Orthorhombic Cd2Ag2AsPO8 from first principles

This crystal was modelled from CaAgPO4 (Cmcm; itself made from CaAgAsO4 by substitution) by replacing Ca by Cd, then replacing 50% of the P by As in an ordered pattern.

The geometry is from PBEsol (VASP, 520 eV cutoff) under symmetry constraints. Single-point runs followed with the hybrid HSE06@PBE (GPAW). Values from the machine-learned potential MACE-MPA-0 follow a separate relaxation.

Computing times, on virtual CPUs of a shared server
Method | k-points | One run
PBEsol (VASP) | 5×5×4 | not given
r2SCAN (VASP) | 5×5×4 | not given
HSE06@PBE (GPAW) | 3×3×2 | 3.3 min on 4 CPUs
MACE-MPA-0 | n/a | 1 s on 1 CPU
One run is the wall time to compute the 14-atom cell from scratch, at fixed geometry with those k-points, plus any analysis of its bands, orbitals and charges, which differs between methods.

The HSE06@PBE k-mesh misses a band edge, which was reached by a step of 0.15 eV along the PBEsol bands. The formation energy's elemental references include orthorhombic P.

Property | Method and value
Band gap (eV) | PBEsol gives 0.41, HSE06@PBE gives 2.18
Formation energy (eV/atom) | PBEsol gives −1.299, MACE-MPA-0 gives −1.400
Volume per atom (Å³) | PBEsol gives 12.88, MACE-MPA-0 gives 13.67
Bulk modulus (GPa) | MACE-MPA-0 gives 89

In PBEsol the gap is indirect; the valence edge is mainly Ag d and O p; the conduction edge is mainly O s and Cd s.

At 0 K, PBEsol finds no imaginary vibration at the zone centre. Its PBEsol energy of mixing from CdAgPO4 and CdAgAsO4 in the Cmcm structure is +5 meV/atom.

data_Cd2Ag2AsPO8
_symmetry_space_group_name_H-M 'Amm2'
_symmetry_Int_Tables_number 38
_cell_length_a 6.935
_cell_length_b 5.663
_cell_length_c 9.181
_cell_angle_alpha 90
_cell_angle_beta 90
_cell_angle_gamma 90
loop_
_atom_site_label
_atom_site_fract_x
_atom_site_fract_y
_atom_site_fract_z
O1 0.2012 0 0.7645
O2 0.318 0 0.2454
O3 0 0.2589 0.0417
O4 0.5 0.2228 0.4459
As1 0 0 0.659
P1 0.5 0 0.3427
Cd1 0.2564 0 0.0044
Ag1 0 0 0.3144
Ag2 0.5 0 0.68